Relaxed structures: W2MoSi6

A uniaxial stress strained W2MoSi6 along [001]. Positive strain is tensile. Indices refer to the conventional cell of the ordered crystal (Fmmm). On the tetragonal axes of the simpler crystal in which Mo and W aren't told apart, [001] is of the type <110>. The atoms and the rest of the lattice relaxed, so that the only stress is the imposed one.

W2MoSi6 (Fmmm), -1.5% uniaxial strain along [001], relaxed in PBEsol (VASP):
{"group": "Fmmm", "cell": {"a": 4.534, "b": 7.84, "c": 13.378}, "sites": [["Mo", "4a", 0, 0, 0], ["Si", "8h", 0, 0.1653, 0.5], ["Si", "16m", 0, 0.1655, 0.1664], ["W", "8i", 0, 0, 0.3336]]}

W2MoSi6 (Fmmm), -0.75% uniaxial strain along [001], relaxed in PBEsol (VASP):
{"group": "Fmmm", "cell": {"a": 4.53, "b": 7.829, "c": 13.48}, "sites": [["Mo", "4a", 0, 0, 0], ["Si", "8h", 0, 0.1652, 0.5], ["Si", "16m", 0, 0.1654, 0.1664], ["W", "8i", 0, 0, 0.3336]]}

W2MoSi6 (Fmmm), +0.75% uniaxial strain along [001], relaxed in PBEsol (VASP):
{"group": "Fmmm", "cell": {"a": 4.523, "b": 7.81, "c": 13.683}, "sites": [["Mo", "4a", 0, 0, 0], ["Si", "8h", 0, 0.1651, 0.5], ["Si", "16m", 0, 0.1652, 0.1664], ["W", "8i", 0, 0, 0.3336]]}

W2MoSi6 (Fmmm), +1.5% uniaxial strain along [001], relaxed in PBEsol (VASP):
{"group": "Fmmm", "cell": {"a": 4.519, "b": 7.802, "c": 13.785}, "sites": [["Mo", "4a", 0, 0, 0], ["Si", "8h", 0, 0.1651, 0.5], ["Si", "16m", 0, 0.1652, 0.1664], ["W", "8i", 0, 0, 0.3336]]}

W2MoSi6 (Fmmm), +1.5% uniaxial strain along [001], other dimensions held, relaxed in PBEsol (VASP):
{"group": "Fmmm", "cell": {"a": 4.528, "b": 7.819, "c": 13.785}, "sites": [["Mo", "4a", 0, 0, 0], ["Si", "8h", 0, 0.165, 0.5], ["Si", "16m", 0, 0.1651, 0.1664], ["W", "8i", 0, 0, 0.3336]]}
